Li3AgPCl (R3m)

Li3AgPCl was derived from Li3AuPCl (R3m; itself made from Ag3AuS2 by substitution) by replacing Au by Ag.

Method
We optimised the atoms and lattice with plane-wave PBEsol in VASP, keeping the symmetry. We then ran the hybrid HSE06@PBE (GPAW) on the result. For comparison we relaxed it with the machine-learned potential MACE-MPA-0 and PBE (GPAW).

Computing times, on virtual CPUs of a shared server
Method | k-points | One run
PBEsol (VASP) | 8×8×8 | not given
PBE (GPAW) | 8×8×8 | 2.2 min on 2 CPUs
HSE06@PBE (GPAW) | 4×4×4 | 1.8 min on 2 CPUs
MACE-MPA-0 | n/a | under 1 s on 1 CPU
One run is the wall time to compute the 6-atom cell from scratch, at fixed geometry with those k-points, plus any analysis of its bands, orbitals and charges, which differs between methods.

The formation energy's elemental references include orthorhombic P.

Structure
data_Li3AgPCl
_symmetry_space_group_name_H-M 'R3m'
_symmetry_Int_Tables_number 160
_cell_length_a 7.088
_cell_length_b 7.088
_cell_length_c 8.107
_cell_angle_alpha 90
_cell_angle_beta 90
_cell_angle_gamma 120
loop_
_atom_site_label
_atom_site_fract_x
_atom_site_fract_y
_atom_site_fract_z
Li1 0.3788 0.1894 0.2435
P1 0 0 0.1334
Cl1 0 0 0.7151
Ag1 0 0 0.4209

Properties
Method | Band gap (eV) | Formation energy (eV/atom) | Volume per atom (Å³) | Bulk modulus (GPa)
PBEsol | 2.02 | −0.699 | 19.59 | n/a
HSE06@PBE | 2.91 | n/a | n/a | n/a
MACE-MPA-0 | n/a | −0.739 | 20.25 | 30
PBE | 1.92 | −0.735 | 20.62 | n/a

In PBEsol the gap is indirect.

Stability
At 0 K, MACE-MPA-0 finds it unstable, with imaginary vibration in a supercell of 48 atoms (down to 70i cm⁻¹).